Relaxed structures: Cu5Se2O

In Cu5Se2O, one Se atom in 8 was replaced by P, S or I. All runs used one cell of 32 atoms, in which the atoms and the lattice relaxed.

Cu5Se2O (P21/m), relaxed in PBEsol:
{"group": "P2_1/m", "cell": {"a": 3.838, "b": 11.511, "c": 6.095, "beta": 108.35}, "sites": [["Cu", "2e", 0.1946, 0.75, 0.3887], ["Cu", "4f", 0.1886, 0.0163, 0.3771], ["Cu", "4f", 0.3979, 0.1, 0.7958], ["O", "2e", 0.3346, 0.25, 0.6697], ["Se", "4f", 0.387, 0.6048, 0.7744]]}

P substituting for Se in Cu5Se2O (P21/m), 1 in 8, relaxed in PBEsol:
32
Lattice="1.8932 -5.7756 -0.0886 -7.6083 -0.0111 -0.0472 -0.0712 -0.1969 -11.4671" pbc="T T T"
Cu -0.085 -2.342 -11.397
Cu -3.986 -2.335 -11.035
P -5.915 -1.372 -10.529
Cu -3.936 -4.892 -10.291
Cu -0.04 -4.737 -10.336
Se -1.972 -1.462 -10.302
Cu -5.712 -3.188 -9.123
Cu -1.92 -3.805 -8.659
O -3.822 -4.031 -8.627
O -0.008 -4.002 -8.624
Se -5.732 -1.446 -7.145
Se -1.897 -1.418 -6.998
Cu -3.848 -4.777 -6.906
Cu 0.019 -4.731 -6.9
Cu -3.852 -2.323 -6.092
Cu 0.019 -2.335 -6.014
Cu -1.932 -3.69 -5.642
Cu -5.71 -3.723 -5.441
Cu -5.722 -1.268 -4.75
Cu -1.927 -1.296 -4.661
Se -3.779 -4.629 -4.549
Se -0.065 -4.596 -4.543
Cu -3.829 -2.303 -2.987
O -5.719 -2.016 -3.014
Cu -0.036 -2.368 -2.886
O -1.949 -1.966 -2.9
Cu -5.657 -1.258 -1.285
Se -3.791 -4.606 -1.189
Se -0.059 -4.468 -1.221
Cu -2.044 -1.208 -1.182
Cu -5.696 -3.582 -0.295
Cu -1.979 -3.568 -0.124

S substituting for Se in Cu5Se2O (P21/m), 1 in 8, relaxed in PBEsol:
32
Lattice="1.905 -5.7827 0.0708 -7.6392 -0.0063 -0.0072 -0.0108 0.1356 -11.4851" pbc="T T T"
Cu -3.908 -2.048 -11.154
Cu 0.043 -2.009 -11.132
S -5.746 -1.083 -10.425
Cu -3.863 -4.546 -10.336
Cu 0.013 -4.47 -10.303
Se -1.942 -1.184 -10.195
O -3.831 -3.829 -8.592
O 0.008 -3.787 -8.56
Cu -1.919 -3.456 -8.589
Cu -5.727 -3.532 -8.525
Se -5.738 -1.275 -6.981
Cu -3.804 -4.571 -6.864
Se -1.908 -1.234 -6.912
Cu -0.021 -4.544 -6.84
Cu -3.821 -2.133 -5.939
Cu -0.004 -2.117 -5.89
Cu -5.731 -3.556 -5.548
Cu -1.915 -3.542 -5.481
Cu -5.721 -1.127 -4.611
Se -3.831 -4.441 -4.506
Se 0.006 -4.421 -4.479
Cu -1.927 -1.124 -4.549
Cu -3.823 -2.234 -2.877
Cu -0.006 -2.167 -2.904
O -5.74 -1.84 -2.874
O -1.909 -1.851 -2.817
Se -0.066 -4.481 -1.152
Se -3.772 -4.391 -1.208
Cu -5.738 -1.151 -1.137
Cu -1.919 -1.164 -1.064
Cu -5.748 -3.623 -0.259
Cu -1.911 -3.521 -0.04

S substituting for Se in Cu5Se2O (P21/m), 1 in 8, relaxed in r2SCAN:
32
Lattice="1.9042 -5.937 0.0315 -7.6338 -0.0058 -0.0085 -0.0126 0.0587 -11.6333" pbc="T T T"
Cu -3.916 -2.228 -11.34
Cu 0.058 -2.171 -11.188
S -5.72 -1.194 -10.596
Cu -3.852 -4.76 -10.52
Cu 0.011 -4.702 -10.48
Se -1.959 -1.325 -10.37
O -3.828 -4.15 -8.719
O -0.002 -4.109 -8.688
Cu -5.728 -3.931 -8.662
Cu -1.92 -3.925 -8.734
Se -5.743 -1.399 -7.093
Se -1.898 -1.317 -7.006
Cu -3.801 -4.792 -6.937
Cu -0.027 -4.743 -6.902
Cu -3.811 -2.277 -6.113
Cu -0.013 -2.263 -6.01
Cu -5.719 -3.648 -5.614
Cu -1.924 -3.637 -5.502
Cu -5.71 -1.162 -4.741
Cu -1.932 -1.145 -4.668
Se -3.838 -4.594 -4.603
Se 0.012 -4.536 -4.561
Cu -0.007 -1.972 -2.955
Cu -3.823 -1.996 -2.906
O -5.735 -1.754 -2.938
O -1.911 -1.769 -2.881
Se -0.071 -4.607 -1.171
Se -3.765 -4.465 -1.219
Cu -5.75 -1.146 -1.154
Cu -1.903 -1.17 -1.078
Cu -5.766 -3.684 -0.338
Cu -1.884 -3.573 -0.08

I substituting for Se in Cu5Se2O (P21/m), 1 in 8, relaxed in PBEsol:
32
Lattice="1.925 -5.8977 0.0023 -7.6416 0.0195 0.004 0.0053 0.0065 -11.6116" pbc="T T T"
Cu -1.901 -3.707 -11.382
Se -1.886 -1.344 -10.555
Cu 0.16 -4.691 -10.447
Cu -4.012 -4.457 -10.413
I -5.728 -1.298 -10.236
O 0.003 -4.132 -8.655
Cu -1.902 -3.802 -8.679
O -3.838 -3.955 -8.616
Cu -5.75 -3.844 -8.482
Se -1.904 -1.408 -7.074
Cu -0.015 -4.8 -6.881
Cu -3.783 -4.69 -6.879
Se -5.693 -1.277 -6.941
Cu 0.025 -2.268 -6.061
Cu -3.803 -2.238 -5.952
Cu -5.722 -3.67 -5.611
Cu -1.884 -3.634 -5.558
Cu -1.868 -1.123 -4.738
Cu -5.731 -1.164 -4.631
Se -3.807 -4.501 -4.529
Se 0.019 -4.527 -4.543
O -1.887 -1.811 -2.985
Cu 0.005 -2.159 -2.866
Cu -3.791 -2.138 -2.902
O -5.715 -1.9 -2.912
Cu -1.889 -1.111 -1.255
Se -3.682 -4.53 -1.154
Se -0.145 -4.517 -1.179
Cu -5.729 -1.083 -1.22
Cu -5.73 -3.69 -0.569
Cu 0.014 -2.27 -0.077
Cu -3.817 -2.214 -0.092

I substituting for Se in Cu5Se2O (P21/m), 1 in 8, relaxed in r2SCAN:
32
Lattice="1.9372 -6.1146 -0.0053 -7.6251 0.0413 0.0317 0.0473 0.0054 -11.8149" pbc="T T T"
Cu -1.822 -3.848 -11.476
Se -1.793 -1.453 -10.803
Cu 0.175 -4.982 -10.599
Cu -3.936 -4.654 -10.57
I -5.627 -1.435 -10.433
O 0.028 -4.474 -8.777
Cu -1.877 -4.256 -8.823
Cu -5.707 -4.255 -8.654
O -3.803 -4.307 -8.727
Se -1.876 -1.456 -7.169
Se -5.685 -1.339 -7.039
Cu 0.009 -4.988 -6.946
Cu -3.771 -4.884 -6.918
Cu 0.034 -2.38 -6.178
Cu -3.784 -2.339 -6.131
Cu -5.691 -3.71 -5.612
Cu -1.875 -3.695 -5.6
Cu -1.867 -1.101 -4.863
Cu -5.685 -1.108 -4.746
Se -3.783 -4.61 -4.597
Se 0.027 -4.647 -4.638
O -1.862 -1.668 -3.056
O -5.678 -1.725 -2.966
Cu -3.765 -1.866 -2.939
Cu 0.035 -1.881 -2.943
Cu -1.859 -1.073 -1.272
Cu -5.67 -1.105 -1.179
Se -3.644 -4.692 -1.078
Se -0.133 -4.667 -1.105
Cu -5.687 -3.774 -0.636
Cu 0.03 -2.376 -0.181
Cu -3.755 -2.345 -0.148
